Magnetic moments of AgFeGe2O6 (C222)

The starting structure is that of LiFeSi2O6 (C222), with Li replaced by Ag, and Si replaced by Ge.

Method
VASP relaxed the atoms and the lattice in PBE+U, with PBE PAW potentials (O, Fe_pv, Ge_d, Ag), a 520 eV cutoff, Gaussian smearing of 0.05 eV, U = 5.3 eV on Fe d and 4×4×4 k-points along the computed cell's own vectors. r2SCAN was run once at that geometry, with no U, from the same starting spins. The spins are collinear and spin–orbit coupling is left out, so no moment has an orbital part. An atom's moment is the part within a sphere round it, so the atoms' moments needn't add up to the cell's. In a test, such moments on V to Ni lay typically 0.2 to 0.4 μB from measured ordered moments. In a test, a search of spin orders like the one below ended with antiparallel spins for three in four known antiferromagnets, and with parallel ones for seven in eight ferromagnets.

Computing times, on virtual CPUs of a shared Intel Xeon server
Method | k-points | Work | Runs | Total CPU time
PBE+U (VASP) | 4×4×4 | 1 cell of 20 atoms, relaxed | 8 | 3.3 h
r2SCAN (VASP) | 4×4×4 | 1 cell of 20 atoms, fixed geometry | 1 | 72 min
A total includes any relaxation, mostly from another method's geometry, and further runs for band edges, spin states, other properties or references, whose cells and meshes can differ.

A machine-learned potential finds that the relaxed structure, once disturbed, distorts and gains about 19 meV per atom or more. The PBE+U formation energy is against the pure elements, each relaxed by the same method but with no U on Fe. It includes the fitted corrections of Wang et al. (2021) that the Materials Project uses: −0.687 eV for each O and −2.256 eV for each Fe. In a test on known compounds, such values lay typically 0.05 eV per atom from measured enthalpies, and over 0.18 in one case of ten. It doesn't show whether the crystal is stable against other compounds.

Structure
The crystal is orthorhombic (C222). Its 20-atom cell in extended XYZ format, in Å:
20
Lattice="5.8075 0 0 2.9038 -4.9908 5.8997 -2.9038 -4.9908 -5.8997" pbc="T T T"
O 1.782 -8.908 1.061
O 1.122 -3.917 -1.061
O 2.904 -7.025 2.95
O 2.904 -2.956 2.95
O 4.685 -6.065 -1.061
O 4.026 -1.074 1.061
O 4.685 -3.917 1.061
O 4.026 -8.908 -1.061
O 2.904 -7.025 -2.95
O 2.904 -2.956 -2.95
O 1.782 -1.074 -1.061
O 1.122 -6.065 1.061
Fe 2.904 0 0
Fe 0 -4.991 0
Ge 4.356 -7.486 -2.036
Ge 1.452 -7.486 2.036
Ge 1.452 -2.495 -2.036
Ge 4.356 -2.495 2.036
Ag 0 0 0
Ag 2.904 -4.991 0

Spin moments in μB, in the same order of atoms:
PBE+U: 0.11 −0.11 0.00 0.00 −0.11 0.11 −0.11 0.11 0.00 0.00 0.11 −0.11 4.24 −4.24 0.00 0.00 0.00 0.00 0.04 −0.04
r2SCAN: 0.14 −0.14 0.00 0.00 −0.14 0.14 −0.14 0.14 0.00 0.00 0.14 −0.14 4.04 −4.04 0.00 0.00 0.00 0.00 0.04 −0.04

Results
Property | Method and value
Net spin moment of the 20-atom cell | PBE+U gives 0.00 μB, r2SCAN gives 0.00 μB
Formation energy | PBE+U gives −1.645 eV/atom
Volume | PBE+U gives 17.10 Å³ per atom

In PBE+U the state given has antiparallel spins that cancel, and a gap at the computed k-points. Its spins started with sizes of 5 μB on Fe. The cell was doubled to hold this order. The crystal was first relaxed from a start with parallel spins, and two other patterns of signs were then tried at that geometry. The lower lay 10 meV per atom of Fe below the first state, so it was relaxed in its turn and is the one given. The first had parallel spins, with a net moment of 10.00 μB for this cell. So small a difference leaves the true order open. The relaxation kept the symmetry of the atoms and their starting spins. Any distortions of under 0.02 Å were then averaged out.